Relaxed structures: GeWO5

In GeWO5 at 8 GPa, every Ge atom was replaced by Ti, Mo or Hf. Each began in the structure of GeWO5, and the atoms and the lattice relaxed at 8 GPa within its symmetry.

TiWO5 (I4mm), at 8 GPa, relaxed in PBE (VASP):
{"group": "I4mm", "cell": {"a": 5.142, "c": 8.855}, "sites": [["O", "2a", 0, 0, 0.0005], ["O", "8c", 0.248, 0.248, 0.7486], ["Ti", "2a", 0, 0, 0.2067], ["W", "2a", 0, 0, 0.7983]]}

MoWO5 (I4mm), at 8 GPa, relaxed in PBE (VASP):
{"group": "I4mm", "cell": {"a": 5.246, "c": 8.6}, "sites": [["Mo", "2a", 0, 0, 0.214], ["O", "2a", 0, 0, 0.0016], ["O", "8c", 0.2488, 0.2488, 0.7484], ["W", "2a", 0, 0, 0.7909]]}

HfWO5 (I4mm), at 8 GPa, relaxed in PBE (VASP):
{"group": "I4mm", "cell": {"a": 5.299, "c": 9.166}, "sites": [["Hf", "2a", 0, 0, 0.2062], ["O", "2a", 0, 0, 0.9949], ["O", "8c", 0.2401, 0.2401, 0.7499], ["W", "2a", 0, 0, 0.7991]]}
